Ge2OF2 (C2/m)

Ge2OF2 was modelled from Sn2OF2 (C2/m) by replacing Sn by Ge.

Method
We optimised the atoms and lattice with plane-wave r2SCAN+rVV10 in VASP, keeping the symmetry. We then ran G0W0@PBE (VASP) on the result. For comparison we relaxed it with rev-vdW-DF2 (VASP).

Computing times, on virtual CPUs of a shared Intel Xeon server
Method | k-points | One run
r2SCAN+rVV10 (VASP) | 5×5×5 | not given
rev-vdW-DF2 (VASP) | 5×5×5 | not given
r2SCAN (VASP) | 5×5×5 | not given
HSE06@PBE (GPAW) | 3×3×3 | 2.5 min on 2 CPUs
G0W0@PBE (VASP) | 2×2×3 | not given
One run is the wall time to compute the 10-atom cell from scratch, at fixed geometry with those k-points, plus any analysis of its bands, orbitals and charges, which differs between methods.

The G0W0@PBE k-mesh misses a band edge, which was reached by a step of 0.56 eV along the r2SCAN+rVV10 bands.

Structure
The crystal is monoclinic (C2/m). Its primitive cell in JSON:
{"lattice_angstrom": [[4.3109, -3.8359, -0.1201], [4.3109, 3.8359, -0.1201], [-0.7303, 0.0, 4.6987]], "species": ["O", "O", "F", "F", "F", "F", "Ge", "Ge", "Ge", "Ge"], "fractional": [[0.3891, 0.3891, 0.3], [0.6109, 0.6109, 0.7], [0.8464, 0.4975, 0.2005], [0.1536, 0.5025, 0.7995], [0.4975, 0.8464, 0.2005], [0.5025, 0.1536, 0.7995], [0.3064, 0.6936, 0.5], [0.6936, 0.3064, 0.5], [0.2207, 0.2207, 0.9835], [0.7793, 0.7793, 0.0165]]}

Properties
Property | Method and value
Band gap (eV) | r2SCAN+rVV10 gives 3.42, G0W0@PBE gives 4.69, rev-vdW-DF2 gives 3.25
Formation energy (eV/atom) | r2SCAN+rVV10 gives −1.860, rev-vdW-DF2 gives −1.855
Volume per atom (Å³) | r2SCAN+rVV10 gives 15.47, rev-vdW-DF2 gives 16.23
Harmonic-mean electron mass (m_e) | r2SCAN+rVV10 gives 1.311

In r2SCAN+rVV10 the gap is indirect; the valence edge is mainly Ge s, F p and Ge p; the conduction edge is mainly Ge p. TASK in the program GPAW has no result, as it didn't converge within the allowed steps.